Computed properties of MgPbO3 (Pm-3m)

This crystal was derived from BaPbO3 (Pm-3m) by replacing Ba by Mg.

We optimised the atoms and lattice with plane-wave PBEsol in VASP, keeping the symmetry. For comparison we relaxed it with the machine-learned potential MACE-MPA-0.

Computing times, on virtual CPUs of a shared server
Method | k-points | One run
PBEsol (VASP) | 10×10×10 | 45 s on 1 CPU
MACE-MPA-0 | n/a | under 1 s on 1 CPU
One run is the wall time to compute the 5-atom cell from scratch, at fixed geometry with those k-points, plus any analysis of its bands, orbitals and charges, which differs between methods.

A machine-learned potential finds that this structure, once disturbed, distorts and gains at least 640 meV per atom. The density of states is a broadened average over interpolated bands, and can be 20% or more from the value at the Fermi level itself. The orbitals' densities at the program's own Fermi level add up to more than the PBEsol density of states. Two such values in three are over 10% too low, and some by half.

Property | Method and value
Formation energy (eV/atom) | PBEsol gives −0.889, MACE-MPA-0 gives −0.949
Volume per atom (Å³) | PBEsol gives 14.46, MACE-MPA-0 gives 14.55
Bulk modulus (GPa) | MACE-MPA-0 gives 127
Density of states at E_F (states/eV per atom) | PBEsol gives 0.07

It has no band gap in PBEsol, and the states at the Fermi level are mainly O p.

At 0 K, MACE-MPA-0 finds it unstable, with imaginary vibration at the zone centre (down to 235i cm⁻¹).

The crystal is cubic (Pm-3m). Its primitive cell in extended XYZ format, in Å:
5
Lattice="4.1662 0 0 0 4.1662 0 0 0 4.1662" pbc="T T T"
O 0 2.083 0
O 0 0 2.083
O 2.083 0 0
Mg 2.083 2.083 2.083
Pb 0 0 0